Monoclinic Ge11C from first principles

The starting structure is that of Ge (P4_32_12), with 1/12 of the Ge replaced by C in one ordered arrangement.

VASP relaxed the cell in r2SCAN, with PBE PAW potentials (C, Ge_d), a 520 eV cutoff, Gaussian smearing of 0.02 eV. That geometry also served for the hybrid HSE06 (VASP). A copy was also relaxed with PBEsol (GPAW).

Computing times, on virtual CPUs of a shared Intel Xeon server
Method | k-points | One run
r2SCAN (VASP) | 5×5×4 | not given
r2SCAN (GPAW) | 5×5×4 | 4.5 min on 8 CPUs
PBEsol (GPAW) | 5×5×4 | 95 s on 2 CPUs
MS0 (VASP) | 5×5×4 | not given
HSE06 (VASP) | 3×3×2 | not given
One run is the wall time to compute the 12-atom cell from scratch, at fixed geometry with those k-points, plus any analysis of its bands, orbitals and charges, which differs between methods.

The formation energy's elemental references include diamond-cubic C.

Property | r2SCAN | HSE06 | PBEsol
Band gap (eV) | 0.32 | 0.55 | 0.00
Formation energy (eV/atom) | 0.371 | n/a | 0.294
Volume per atom (Å³) | 19.21 | n/a | 18.74
Bulk modulus (GPa) | n/a | n/a | 64

In r2SCAN the gap is indirect; the valence edge is mainly Ge p; the conduction edge is mainly Ge s and Ge p.

At 0 K, PBEsol finds no imaginary vibration at the zone centre. In r2SCAN it is unstable against its elements.

The crystal is monoclinic (C2). Its primitive cell in extended XYZ format, in Å:
12
Lattice="4.0786 -4.0416 -0.1137 4.0786 4.0416 -0.1137 -0.1912 0 6.9991" pbc="T T T"
C 3.983 3.313 3.386
Ge 4.079 -3.322 -0.114
Ge 3.199 0.053 5.124
Ge 4.767 0.053 1.648
Ge 3.265 -1.863 1.685
Ge 1.687 -0.82 6.877
Ge 6.443 0.632 3.355
Ge 6.279 -0.82 -0.105
Ge 1.523 0.632 3.417
Ge 4.711 2.003 4.824
Ge 4.701 -1.863 5.087
Ge 3.255 2.003 1.947